Relaxed structures: V3Ge

A uniaxial stress strained V3Ge along [110]. Positive strain is tensile. The atoms and the rest of the lattice relaxed, so that the only stress is the imposed one.

V3Ge (Pm-3n), relaxed in SCAN+rVV10 (VASP):
{"group": "Pm-3n", "cell": {"a": 4.713}, "sites": [["Ge", "2a", 0, 0, 0], ["V", "6c", 0, 0.5, 0.25]]}

V3Ge (Pm-3n), -2.4% uniaxial strain along [110], relaxed in r2SCAN (our DFT code):
{"group": "Cccm", "cell": {"a": 6.538, "b": 6.77, "c": 4.773}, "sites": [["Ge", "4e", 0.25, 0.25, 0], ["V", "4b", 0, 0.5, 0.25], ["V", "8l", 0.1304, 0.1234, 0.5]]}

V3Ge (Pm-3n), -2.4% uniaxial strain along [110], relaxed in PBEsol (our DFT code):
{"group": "Cccm", "cell": {"a": 6.494, "b": 6.717, "c": 4.751}, "sites": [["Ge", "4e", 0.25, 0.25, 0], ["V", "4b", 0, 0.5, 0.25], ["V", "8l", 0.1314, 0.124, 0.5]]}

V3Ge (Pm-3n), -2.4% uniaxial strain along [110], relaxed in r2SCAN+rVV10 (our DFT code):
{"group": "Cccm", "cell": {"a": 6.521, "b": 6.757, "c": 4.758}, "sites": [["Ge", "4e", 0.25, 0.25, 0], ["V", "4b", 0, 0.5, 0.25], ["V", "8l", 0.1303, 0.1231, 0.5]]}

V3Ge (Pm-3n), -2.4% uniaxial strain along [110], relaxed in HSE06 (our DFT code):
{"group": "Cccm", "cell": {"a": 6.511, "b": 6.745, "c": 4.758}, "sites": [["Ge", "4e", 0.25, 0.25, 0], ["V", "4b", 0, 0.5, 0.25], ["V", "8l", 0.1298, 0.1239, 0.5]]}

V3Ge (Pm-3n), -2.4% uniaxial strain along [110], relaxed in HISS (our DFT code):
{"group": "Cccm", "cell": {"a": 6.488, "b": 6.737, "c": 4.738}, "sites": [["Ge", "4e", 0.25, 0.25, 0], ["V", "4b", 0, 0.5, 0.25], ["V", "8l", 0.1302, 0.1235, 0.5]]}

V3Ge (Pm-3n), -1.2% uniaxial strain along [110], relaxed in r2SCAN (our DFT code):
{"group": "Cccm", "cell": {"a": 6.618, "b": 6.733, "c": 4.755}, "sites": [["Ge", "4e", 0.25, 0.25, 0], ["V", "4b", 0, 0.5, 0.25], ["V", "8l", 0.128, 0.124, 0.5]]}

V3Ge (Pm-3n), -1.2% uniaxial strain along [110], relaxed in PBEsol (our DFT code):
{"group": "Cccm", "cell": {"a": 6.574, "b": 6.681, "c": 4.734}, "sites": [["Ge", "4e", 0.25, 0.25, 0], ["V", "4b", 0, 0.5, 0.25], ["V", "8l", 0.129, 0.1246, 0.5]]}

V3Ge (Pm-3n), -1.2% uniaxial strain along [110], relaxed in r2SCAN+rVV10 (our DFT code):
{"group": "Cccm", "cell": {"a": 6.601, "b": 6.722, "c": 4.74}, "sites": [["Ge", "4e", 0.25, 0.25, 0], ["V", "4b", 0, 0.5, 0.25], ["V", "8l", 0.1279, 0.1236, 0.5]]}

V3Ge (Pm-3n), -1.2% uniaxial strain along [110], relaxed in HSE06 (our DFT code):
{"group": "Cccm", "cell": {"a": 6.591, "b": 6.69, "c": 4.752}, "sites": [["Ge", "4e", 0.25, 0.25, 0], ["V", "4b", 0, 0.5, 0.25], ["V", "8l", 0.1284, 0.1252, 0.5]]}

V3Ge (Pm-3n), -1.2% uniaxial strain along [110], relaxed in HISS (our DFT code):
{"group": "Cccm", "cell": {"a": 6.568, "b": 6.67, "c": 4.731}, "sites": [["Ge", "4e", 0.25, 0.25, 0], ["V", "4b", 0, 0.5, 0.25], ["V", "8l", 0.1282, 0.125, 0.5]]}

V3Ge (Pm-3n), +1.2% uniaxial strain along [110], relaxed in r2SCAN (our DFT code):
{"group": "Cccm", "cell": {"a": 6.666, "b": 6.779, "c": 4.715}, "sites": [["Ge", "4e", 0.25, 0.25, 0], ["V", "4b", 0, 0.5, 0.25], ["V", "8l", 0.1264, 0.1218, 0.5]]}

V3Ge (Pm-3n), +1.2% uniaxial strain along [110], relaxed in PBEsol (our DFT code):
{"group": "Cccm", "cell": {"a": 6.626, "b": 6.734, "c": 4.68}, "sites": [["Ge", "4e", 0.25, 0.25, 0], ["V", "4b", 0, 0.5, 0.25], ["V", "8l", 0.1262, 0.1211, 0.5]]}

V3Ge (Pm-3n), +1.2% uniaxial strain along [110], relaxed in r2SCAN+rVV10 (our DFT code):
{"group": "Cccm", "cell": {"a": 6.642, "b": 6.761, "c": 4.709}, "sites": [["Ge", "4e", 0.25, 0.25, 0], ["V", "4b", 0, 0.5, 0.25], ["V", "8l", 0.1268, 0.1221, 0.5]]}

V3Ge (Pm-3n), +1.2% uniaxial strain along [110], relaxed in HSE06 (our DFT code):
{"group": "Cccm", "cell": {"a": 6.663, "b": 6.752, "c": 4.678}, "sites": [["Ge", "4e", 0.25, 0.25, 0], ["V", "4b", 0, 0.5, 0.25], ["V", "8l", 0.1244, 0.1221, 0.5]]}

V3Ge (Pm-3n), +1.2% uniaxial strain along [110], relaxed in HISS (our DFT code):
{"group": "Cccm", "cell": {"a": 6.592, "b": 6.727, "c": 4.695}, "sites": [["Ge", "4e", 0.25, 0.25, 0], ["V", "4b", 0, 0.5, 0.25], ["V", "8l", 0.1269, 0.1227, 0.5]]}

V3Ge (Pm-3n), +2.4% uniaxial strain along [110], relaxed in r2SCAN (our DFT code):
{"group": "Cccm", "cell": {"a": 6.634, "b": 6.859, "c": 4.703}, "sites": [["Ge", "4e", 0.25, 0.25, 0], ["V", "4b", 0, 0.5, 0.25], ["V", "8l", 0.1274, 0.1201, 0.5]]}

V3Ge (Pm-3n), +2.4% uniaxial strain along [110], relaxed in PBEsol (our DFT code):
{"group": "Cccm", "cell": {"a": 6.595, "b": 6.814, "c": 4.669}, "sites": [["Ge", "4e", 0.25, 0.25, 0], ["V", "4b", 0, 0.5, 0.25], ["V", "8l", 0.1273, 0.1196, 0.5]]}

V3Ge (Pm-3n), +2.4% uniaxial strain along [110], relaxed in LDA (GPAW):
{"group": "Cccm", "cell": {"a": 6.557, "b": 6.756, "c": 4.614}, "sites": [["Ge", "4e", 0.25, 0.25, 0], ["V", "4b", 0, 0.5, 0.25], ["V", "8l", 0.1259, 0.1185, 0.5]]}

V3Ge (Pm-3n), +2.4% uniaxial strain along [110], relaxed in r2SCAN+rVV10 (our DFT code):
{"group": "Cccm", "cell": {"a": 6.609, "b": 6.842, "c": 4.697}, "sites": [["Ge", "4e", 0.25, 0.25, 0], ["V", "4b", 0, 0.5, 0.25], ["V", "8l", 0.128, 0.1203, 0.5]]}

V3Ge (Pm-3n), +2.4% uniaxial strain along [110], relaxed in SCAN+rVV10 (VASP):
{"group": "Cccm", "cell": {"a": 6.621, "b": 6.825, "c": 4.66}, "sites": [["Ge", "4e", 0.25, 0.25, 0], ["V", "4b", 0, 0.5, 0.25], ["V", "8l", 0.1263, 0.1188, 0.5]]}

V3Ge (Pm-3n), +2.4% uniaxial strain along [110], relaxed in HSE06 (our DFT code):
{"group": "Cccm", "cell": {"a": 6.618, "b": 6.832, "c": 4.677}, "sites": [["Ge", "4e", 0.25, 0.25, 0], ["V", "4b", 0, 0.5, 0.25], ["V", "8l", 0.126, 0.1211, 0.5]]}

V3Ge (Pm-3n), +2.4% uniaxial strain along [110], relaxed in HISS (our DFT code):
{"group": "Cccm", "cell": {"a": 6.456, "b": 6.807, "c": 4.735}, "sites": [["Ge", "4e", 0.25, 0.25, 0], ["V", "4b", 0, 0.5, 0.25], ["V", "8l", 0.1316, 0.1224, 0.5]]}

V3Ge (Pm-3n), +2.4% uniaxial strain along [110], other dimensions held, relaxed in r2SCAN (our DFT code):
{"group": "Cccm", "cell": {"a": 6.698, "b": 6.859, "c": 4.736}, "sites": [["Ge", "4e", 0.25, 0.25, 0], ["V", "4b", 0, 0.5, 0.25], ["V", "8l", 0.1268, 0.1209, 0.5]]}

V3Ge (Pm-3n), +2.4% uniaxial strain along [110], other dimensions held, relaxed in PBEsol (our DFT code):
{"group": "Cccm", "cell": {"a": 6.654, "b": 6.814, "c": 4.705}, "sites": [["Ge", "4e", 0.25, 0.25, 0], ["V", "4b", 0, 0.5, 0.25], ["V", "8l", 0.1268, 0.1203, 0.5]]}

V3Ge (Pm-3n), +2.4% uniaxial strain along [110], other dimensions held, relaxed in r2SCAN+rVV10 (our DFT code):
{"group": "Cccm", "cell": {"a": 6.681, "b": 6.842, "c": 4.724}, "sites": [["Ge", "4e", 0.25, 0.25, 0], ["V", "4b", 0, 0.5, 0.25], ["V", "8l", 0.127, 0.121, 0.5]]}

V3Ge (Pm-3n), +2.4% uniaxial strain along [110], other dimensions held, relaxed in HSE06 (our DFT code):
{"group": "Cccm", "cell": {"a": 6.671, "b": 6.832, "c": 4.717}, "sites": [["Ge", "4e", 0.25, 0.25, 0], ["V", "4b", 0, 0.5, 0.25], ["V", "8l", 0.1257, 0.1213, 0.5]]}

V3Ge (Pm-3n), +2.4% uniaxial strain along [110], other dimensions held, relaxed in HISS (our DFT code):
{"group": "Cccm", "cell": {"a": 6.648, "b": 6.807, "c": 4.701}, "sites": [["Ge", "4e", 0.25, 0.25, 0], ["V", "4b", 0, 0.5, 0.25], ["V", "8l", 0.1269, 0.1223, 0.5]]}
